Crystal record: Sc3GaAl2N6 (P-3m1)

Sc3GaAl2N6 was built from Sc3InAl2N6 (P-3m1; itself made from ScN by substitution) by replacing In by Ga.

Structure relaxed by r2SCAN in the program VASP. Also run on that structure: the hybrid HSE06 (VASP).

Computing times, on virtual CPUs of a shared Intel Xeon server
Method | k-points | One run
r2SCAN (VASP) | 10×10×2 | 3.9 min on 1 CPU
LAK (VASP) | 10×10×2 | 7.6 min on 1 CPU
SCAN0 (VASP) | 6×6×1 | 28 min on 2 CPUs
HSE06 (VASP) | 6×6×1 | 27 min on 2 CPUs
One run is the wall time to compute the 12-atom cell from scratch, at fixed geometry with those k-points, plus any analysis of its bands, orbitals and charges, which differs between methods.

The thermal expansion is from quasi-harmonic theory to first order, for the perfect crystal. Against 74 measured crystals, r2SCAN's mean coefficient was typically 10% off, and one time in ten 30% or more. PBEsol's was no worse, at 9% and 21%. The phonons were computed in supercells, with k-meshes of their own. The learned potential's expansion is only a rough guide: typically 10% off PBEsol's, and at times a third or more.

Band gap (eV): r2SCAN gives 1.38, HSE06 gives 2.12
Formation energy (eV/atom): r2SCAN gives −1.565
Volume per atom (Å³): r2SCAN gives 10.05
Mean linear thermal expansion coefficient at 300 K (10⁻⁶/K): r2SCAN gives 8.34

In r2SCAN the gap is indirect; the valence edge is mainly N p; the conduction edge is mainly Sc d. SCAN0 typically makes a semiconductor's gap 0.7 eV too wide. The hybrid SCAN0 in the program VASP disagrees on the band gap, giving 3.13 eV. All-electron LDA in the program FLEUR disagrees on the band gap, giving 0.84 eV.

At 0 K, r2SCAN finds no imaginary vibration at the zone centre.

{"space_group": "P-3m1 (No. 164)", "abc_angstrom": [3.066, 3.066, 14.813], "angles": [90, 90, 120], "sites": [["N", "2d", 0.6667, 0.3333, 0.0804], ["N", "2c", 0, 0, 0.2582], ["N", "2d", 0.3333, 0.6667, 0.4103], ["Al", "2d", 0.6667, 0.3333, 0.3343], ["Sc", "2d", 0.3333, 0.6667, 0.1685], ["Sc", "1b", 0, 0, 0.5], ["Ga", "1a", 0, 0, 0]]}